Computed properties of WRuAl (P3112)

This crystal was derived from WCuAl (P3112; itself made from WAl2 by substitution) by replacing Cu by Ru.

Structure relaxed by r2SCAN in our DFT code. Relaxed separately: the hybrid HSE06 (our DFT code), PBEsol (our DFT code) and the hybrid HISS+SOC (our DFT code).

Computing times, on virtual CPUs of a shared AMD EPYC server
Method | k-points | One run
r2SCAN (our DFT code) | 7×7×5 | 50 s on 1 CPU
r2SCAN (VASP) | 7×7×5 | not given
PBEsol (our DFT code) | 7×7×5 | 26 s on 1 CPU
mBEEF (VASP) | 7×7×5 | not given
r2SCAN+D3(BJ)+SOC (our DFT code) | 7×7×5 | 1.7 min on 1 CPU
HSE06 (our DFT code) | 7×7×5 | 80 s on 4 CPUs
HISS+SOC (our DFT code) | 7×7×5 | 3.3 min on 16 CPUs
PBEsol+DMFT (w2dynamics) | 10×10×6 | not given
One run is the wall time to compute the 9-atom cell from scratch, at fixed geometry with those k-points, plus any analysis of its bands, orbitals and charges, which differs between methods. DMFT's k-points and times are for primitive cells, which can have fewer atoms, and one run covers its bands and all the iterations of its loop.

A machine-learned potential finds that this structure, once disturbed, distorts and gains at least 54 meV per atom. HSE06 tends to make a metal's bands too wide and its moments too large, so a GGA is often nearer to measurement. HISS+SOC tends to make a metal's bands too wide and its moments too large, so a GGA is often nearer to measurement. HISS is a doubly range-separated hybrid on PBE, with exact exchange only at middle range. The density of states is a broadened average over interpolated bands, and can be 20% or more from the value at the Fermi level itself.

Property | r2SCAN | HSE06 | PBEsol | HISS+SOC
Volume per atom (Å³) | 14.56 | 14.41 | 14.41 | 14.29
Density of states at E_F (states/eV per atom) | 0.58 | 0.39 | 0.65 | 0.40
Highest phonon at Γ (cm⁻¹) | n/a | 372 | 364 | n/a

It has no band gap in r2SCAN, and the states at the Fermi level are mainly Ru d and W d. It has none in HSE06 or HISS+SOC either. Dynamical mean-field theory (PBEsol+DMFT in w2dynamics; U = 4.7 eV and J = 0.62 eV on Ru d) describes the paramagnet at 600 K. Such results depend on U and J. The paramagnet is a Fermi liquid. It has a mass enhancement of 1.1 and no large unscreened d moment.

At 0 K, PBEsol finds it unstable against strain, though HSE06 finds no imaginary vibration at the zone centre.

The crystal is trigonal (P3112). Its primitive cell in extended XYZ format, in Å:
9
Lattice="4.7306 0 0 -2.3653 4.0968 0 0 0 6.7595" pbc="T T T"
Al -0.958 3.284 5.633
Al 0.958 3.284 3.38
Al 0 1.625 1.127
Ru 2.365 3.052 1.127
Ru 3.826 0.522 5.633
Ru 0.905 0.522 3.38
W 3.285 1.896 3.38
W 1.446 1.896 5.633
W 2.365 0.304 1.127